Computed properties of ZrPdGa (P-6m2)

ZrPdGa was built from NbPdGa (P-6m2) by replacing Nb by Zr.

The geometry is from r2SCAN (our DFT code, 500 eV cutoff) under symmetry constraints. Values from PBEsol (our DFT code) follow a separate relaxation.

Computing times, on virtual CPUs of a shared AMD EPYC server
Method | k-points | One run
r2SCAN (our DFT code) | 10×10×13 | 35 s on 1 CPU
PBEsol (our DFT code) | 10×10×13 | 20 s on 1 CPU
r2SCAN+SOC (our DFT code) | 10×10×13 | 45 s on 1 CPU
HSE06 (our DFT code) | 8×8×11 | 28 s on 4 CPUs
RPA@r2SCAN (VASP) | n/a | not given
One run is the wall time to compute the 3-atom cell from scratch, at fixed geometry with those k-points, plus any analysis of its bands, orbitals and charges, which differs between methods. The RPA's time for a cell covers about twenty starts of its program, on the primitive cell and several k-meshes, which count as one run.

The plasma energy is the unscreened one, from the bands' slopes on the Fermi surface, which was sampled on a fine grid of its own, and not on the k-mesh. It is not the plasmon's energy, which is shifted by transitions between bands. Among metals that have been measured, Drude fits to optical data mostly come within 10% of such values for simple and noble metals. They are up to about 40% lower for transition metals and their compounds, and lower still for strongly correlated ones. The mean over directions is a root mean square, and can be far from the value in any one direction: here the values in the basal plane and along c differ by a factor of up to 2.0. The resistivity is only the part that phonons cause in a perfect, ordered crystal, by the Boltzmann equation with harmonic phonons and no thermal expansion. ABINIT's is scaled to our DFT code's PBEsol plasma energy. In tests, half of 74 compounds measured 1.1 to 2 times r2SCAN's value, or 1.2 to 2.1 times PBEsol's, in part from their defects. A quarter measured more, carbides often several times as much, and a few about a third less than was computed. The mean over directions is the inverse of the mean conductivity, and is near a polycrystal's value.

Hexagonal, P-6m2 (No. 187), with a = 4.427 Å, c = 3.048 Å
Ga 1f (2/3, 1/3, 1/2)
Zr 1a (0, 0, 0)
Pd 1d (1/3, 2/3, 1/2)

Property | r2SCAN | PBEsol
Formation energy (eV/atom) | −0.761 | −0.769
Volume per atom (Å³) | 17.24 | 16.73
Resistivity from phonons at 300 K (mean over directions), in μΩ cm | n/a | 39.3
Drude plasma energy (mean over directions), in eV | 5.15 | 4.84

It has no band gap in r2SCAN, and the states at the Fermi level are mainly Zr d and Ga p. It has none in HSE06 either.

A sample of this composition has been made, with a cell that fits Pnma (Demchyna et al., 2006).

At 0 K, r2SCAN finds an imaginary vibration in a supercell of 240 atoms, which may only come from too few k-points, though PBEsol finds no imaginary vibration in a supercell of 240 atoms. The RPA's numerical error is about 5 meV per atom in a crystal with a clear gap and 15 in one without, or at times three times that, so it doesn't resolve smaller differences. In RPA@r2SCAN (VASP), at the r2SCAN geometry, this crystal's formation energy from the elements is −0.768 eV/atom.